Relaxed structures: TaWS4

The amount of Cl in a sheet of TaWS4 was varied, by putting it in place of one S atom (next to 1 Ta and 2 W) in cells of 36, 24 and 12 atoms. In each cell the atoms and the in-plane lattice relaxed.

Cl substituting for S (next to 1 Ta and 2 W) in a sheet of TaWS4, 4.17% Cl, relaxed in PBE (Quantum ESPRESSO):
36
Lattice="-5.6764 9.8187 0 -5.6764 -9.8187 0 0 0 16.2215" pbc="T T F"
S -6.609 -8.175 6.545
S -6.607 -1.634 6.547
Cl -9.489 0 6.485
S -6.607 1.634 6.547
S -6.609 8.175 6.545
S -3.826 -6.526 6.568
S -6.621 -4.894 6.551
S -3.823 -3.268 6.575
S -3.812 0 6.576
S -3.823 3.268 6.575
S -6.621 4.894 6.551
S -3.826 6.526 6.568
W -4.76 -8.144 8.109
Ta -7.56 -6.535 8.113
W -4.764 -4.902 8.113
Ta -7.574 -3.255 8.12
W -4.752 -1.631 8.115
Ta -7.535 0 8.124
Ta -1.862 0 8.114
W -4.752 1.631 8.115
Ta -7.574 3.255 8.12
W -4.764 4.902 8.113
Ta -7.56 6.535 8.113
W -4.76 8.144 8.109
S -9.493 0 9.595
S -6.593 -8.173 9.678
S -3.836 -6.541 9.661
S -6.617 -4.901 9.681
S -3.821 -3.27 9.655
S -6.606 -1.625 9.689
S -3.811 0 9.654
S -6.606 1.625 9.689
S -3.821 3.27 9.655
S -6.617 4.901 9.681
S -3.836 6.541 9.661
S -6.593 8.173 9.678

Cl substituting for S (next to 1 Ta and 2 W) in a sheet of TaWS4, 6.25% Cl, relaxed in PBE (Quantum ESPRESSO):
24
Lattice="5.6706 -6.5418 0 5.6706 6.5418 0 0 0 16.2215" pbc="T T F"
S 4.734 -1.629 6.542
Cl 1.855 0 6.489
S 4.734 1.629 6.542
S 4.735 -4.895 6.554
S 7.522 -3.251 6.567
S 7.531 0 6.579
S 7.522 3.251 6.567
S 4.735 4.895 6.554
W 6.585 -4.866 8.114
Ta 3.777 -3.25 8.117
W 6.586 -1.628 8.112
Ta 3.805 0 8.123
Ta 9.482 0 8.122
W 6.586 1.628 8.112
Ta 3.777 3.25 8.117
W 6.585 4.866 8.114
S 1.854 0 9.602
S 4.752 -4.89 9.682
S 7.517 -3.263 9.665
S 4.738 -1.622 9.691
S 7.525 0 9.655
S 4.738 1.622 9.691
S 7.517 3.263 9.665
S 4.752 4.89 9.682

Cl substituting for S (next to 1 Ta and 2 W) in a sheet of TaWS4, 12.5% Cl, relaxed in PBE (Quantum ESPRESSO):
12
Lattice="0 -6.54 0 5.6562 3.27 0 0 0 16.2215" pbc="T T F"
Cl 1.852 0 6.493
S 1.851 -3.27 6.57
S 4.72 -1.64 6.551
S 4.72 1.64 6.551
W 0.911 -4.879 8.116
Ta 3.768 -3.27 8.13
W 0.911 -1.661 8.116
Ta 3.798 0 8.125
S 1.852 0 9.613
S 1.831 -3.27 9.673
S 4.74 -1.621 9.695
S 4.74 1.621 9.695

Cl substituting for S (next to 1 Ta and 2 W) in a sheet of TaWS4, 12.5% Cl, relaxed in r2SCAN (GPAW):
12
Lattice="0 -6.5308 0 5.6496 3.2654 0 0 0 16.2215" pbc="T T F"
Cl 1.851 0 6.496
S 1.848 -3.265 6.583
S 4.714 -1.637 6.564
S 4.714 1.637 6.564
W 0.91 -4.871 8.117
Ta 3.763 -3.265 8.131
W 0.91 -1.66 8.117
Ta 3.794 0 8.127
S 1.851 0 9.599
S 1.829 -3.265 9.663
S 4.734 -1.619 9.685
S 4.734 1.619 9.685
